Relaxed structures: ZrTi6N7

The amount of F in ZrTi6N7 was varied, by putting it in place of one N atom (site 1 of 4) in cells of 42 and 14 atoms. In each cell the atoms and the lattice relaxed.

ZrTi6N7 (R-3m), relaxed in PBEsol (VASP):
{"group": "R-3m", "cell": {"a": 3.011, "c": 51.675}, "sites": [["N", "3b", 0, 0, 0.5], ["N", "6c", 0, 0, 0.0735], ["N", "6c", 0, 0, 0.2132], ["N", "6c", 0, 0, 0.3606], ["Ti", "6c", 0, 0, 0.1433], ["Ti", "6c", 0, 0, 0.2832], ["Ti", "6c", 0, 0, 0.4301], ["Zr", "3a", 0, 0, 0]]}

F substituting for N (site 1 of 4) in ZrTi6N7 (R-3m), 4.76% F, relaxed in PBEsol (VASP):
42
Lattice="-4.519 -2.609 0.0005 4.5186 -2.6085 -0.0003 1.5048 0.8688 17.3533" pbc="T T T"
N -1.505 -0.869 1.416
N 1.507 -0.868 1.416
F 0 -3.478 1.507
Ti -2.832 -1.842 2.705
Ti 2.833 -1.843 2.706
Ti 0.001 -1.531 2.705
N -1.467 -2.631 3.835
N 1.467 -2.631 3.834
N 4.519 -2.563 3.834
Ti 0.002 -3.477 4.994
Ti 3.01 -3.479 5.117
Ti 1.505 -0.871 5.117
N 1.497 -4.343 6.276
N -0.001 -1.749 6.276
N 3.02 -1.735 6.274
Ti -1.498 -2.614 7.478
Ti 1.496 -2.615 7.48
Ti 4.518 -2.598 7.477
N -0.002 -3.479 8.691
N -1.507 -0.87 8.68
N 1.505 -0.87 8.68
Ti -3.014 -1.742 9.889
Ti -0.003 -1.739 9.889
Ti 3.013 -1.739 9.888
N -1.507 -2.61 11.09
N 1.505 -2.61 11.09
N -0.001 0 11.09
Ti -0.005 -3.481 12.299
Ti -1.504 -0.872 12.293
Ti 1.505 -0.866 12.292
N 1.504 -4.341 13.5
N 0.005 -1.744 13.5
N 3.005 -1.744 13.501
Ti -1.509 -2.609 14.714
Ti 1.505 -2.609 14.721
Ti -0.002 -0.002 14.714
N 0.002 -3.477 15.889
N 3.007 -3.477 15.892
N 1.505 -0.875 15.892
Zr -0.069 -1.701 17.272
Zr 3.08 -1.7 17.274
Zr 1.505 0.791 17.271

F substituting for N (site 1 of 4) in ZrTi6N7 (R-3m), 14.3% F, relaxed in PBEsol (VASP):
14
Lattice="1.5 2.5981 0 -1.5 2.5981 0 0 -1.7321 19.5337" pbc="T T T"
F 0 1.732 2.671
Ti 0 3.464 3.926
N 0 0 4.988
Ti 0 1.732 6.186
N 0 3.464 7.428
Ti 0 0 8.641
N 0 1.732 9.834
Ti 0 3.464 11.047
N 0 0 12.255
Ti 0 1.732 13.448
N 0 3.464 14.679
Ti 0 0 15.902
N 0 1.732 17.063
Zr 0 3.464 18.434
